Magnetic moments of MoCo2B3 (Pmc21)

The starting structure is that of MoPt2Si3 (Pmc21), with Pt replaced by Co, and Si replaced by B.

Method
VASP relaxed the atoms and the lattice in PBE, with PBE PAW potentials (B, Co, Mo_pv), a 520 eV cutoff, Gaussian smearing of 0.1 eV and 10×3×6 k-points along the computed cell's own vectors. The spins are collinear and spin–orbit coupling is left out, so no moment has an orbital part. An atom's moment is the part within a sphere round it, so the atoms' moments needn't add up to the cell's. In a test, such moments on V to Ni lay typically 0.2 to 0.4 μB from measured ordered moments. In a test, a search of spin orders like the one below ended with antiparallel spins for three in four known antiferromagnets, and with parallel ones for seven in eight ferromagnets.

Computing times, on virtual CPUs of a shared Intel Xeon server
Method | k-points | Work | Runs | Total CPU time
PBE (VASP) | 10×3×6 | 1 cell of 12 atoms, relaxed | 7 | 3 h
A total includes any relaxation, mostly from another method's geometry, and further runs for band edges, spin states, other properties or references, whose cells and meshes can differ.

The PBE formation energy is against the pure elements, each relaxed by the same method, and has no fitted corrections. In a test on known compounds, such values lay typically 0.05 eV per atom from measured enthalpies, and over 0.18 in one case of ten.

Structure
The crystal is orthorhombic, Pmc21 (No. 26), with a = 2.754 Å, b = 8.671 Å, c = 4.707 Å. These and the sites are of the conventional cell, and the computed one has 12 atoms.

Element | Site | Position | Spin moment in PBE (μB)
B | 2b | 1/2, 0.4172, 0.1314 | −0.01
B | 2b | 1/2, 0.1842, 0.6530 | −0.01
B | 2a | 0, 0.1290, 0.3896 | −0.02
Co | 2a | 0, 0.7305, 0.4917 | 0.62
Co | 2b | 1/2, 0.0366, 0.0306 | 0.42
Mo | 2a | 0, 0.6088, 0.0050 | 0.02

Results
Net spin moment of the 12-atom cell: PBE gives 2.01 μB
Formation energy: PBE gives 0.052 eV/atom
Volume: PBE gives 9.37 Å³ per atom

In PBE the state given has parallel spins, and no gap or one of under 0.1 eV. Its spins started with sizes of 2.5 μB on Co. The crystal was first relaxed from a start with parallel spins, and two other patterns of signs were then tried at that geometry. The first state is the one given. The nearest other had antiparallel spins that cancel, and lay within 1 meV per atom of Co of it, above or below. So small a difference leaves the true order open. The relaxation kept the symmetry of the atoms and their starting spins. Any distortions of under 0.02 Å were then averaged out.

As the formation energy is positive, the crystal is unstable against its elements in this method.